Ta3WMo4Ru4Pt4 (Immm)

This crystal was derived from WMoRuPt (Pmmm) by replacing 75% of the W by Ta in an ordered pattern.

The geometry is from r2SCAN (our DFT code, 500 eV cutoff) under symmetry constraints. Values from the hybrid HSE06 (our DFT code) and PBEsol (our DFT code) follow a separate relaxation.

Computing times, on virtual CPUs of a shared Intel Xeon server
Method | k-points | One run
r2SCAN (our DFT code) | 6×6×6 | 1.8 min on 2 CPUs
r2SCAN (VASP) | 6×6×6 | not given
PBEsol (our DFT code) | 6×6×6 | 2.9 min on 1 CPU
r2SCAN+SOC (our DFT code) | 6×6×6 | 2 min on 6 CPUs
HSE06 (our DFT code) | 6×6×6 | 76 s on 16 CPUs
HISS (our DFT code) | 6×6×6 | 79 s on 16 CPUs
One run is the wall time to compute the 16-atom cell from scratch, at fixed geometry with those k-points, plus any analysis of its bands, orbitals and charges, which differs between methods.

HSE06 tends to make a metal's bands too wide and its moments too large, so a GGA is often nearer to measurement. The density of states is a broadened average over interpolated bands, and can be 20% or more from the value at the Fermi level itself.

Property | r2SCAN | HSE06 | PBEsol
Formation energy (eV/atom) | −0.335 | −0.385 | −0.328
Volume per atom (Å³) | 15.22 | 15.05 | 14.99
Bulk modulus (GPa) | n/a | n/a | 296
Density of states within 0.4 eV of E_F (states/eV per atom) | 0.66 | 0.52 | 0.71

It has no band gap in r2SCAN, and the states at the Fermi level are mainly Mo d and Ru d. It has none in HSE06 or HISS either.

At 0 K, PBEsol finds no imaginary vibration at the zone centre, though the machine-learned potential SevenNet-0 finds it unstable, with imaginary vibration at the zone centre (down to 32i cm⁻¹). Its r2SCAN energy of mixing from WMoRuPt and TaMoRuPt in the Pmmm structure is −5 meV/atom.

The crystal is orthorhombic (Immm). Its primitive cell in fractional coordinates:
a, b, c = 6.814, 6.814, 6.814 Å; α, β, γ = 108.94°, 110°, 109.47°
Mo 0.2551 0.0094 0.7543
Mo 0.2551 0.5009 0.2457
Mo 0.7449 0.9906 0.2457
Mo 0.7449 0.4991 0.7543
Ru 0.2509 0.7477 0.9987
Ru 0.2509 0.2523 0.5032
Ru 0.7491 0.7477 0.4968
Ru 0.7491 0.2523 0.0013
Ta 0 0 0
Ta 0 0.5 0.5
Ta 0.5 0 0.5
W 0.5 0.5 0
Pt 0.5011 0.2506 0.2505
Pt 0.4989 0.7494 0.7495
Pt 0 0.2506 0.7495
Pt 0 0.7494 0.2505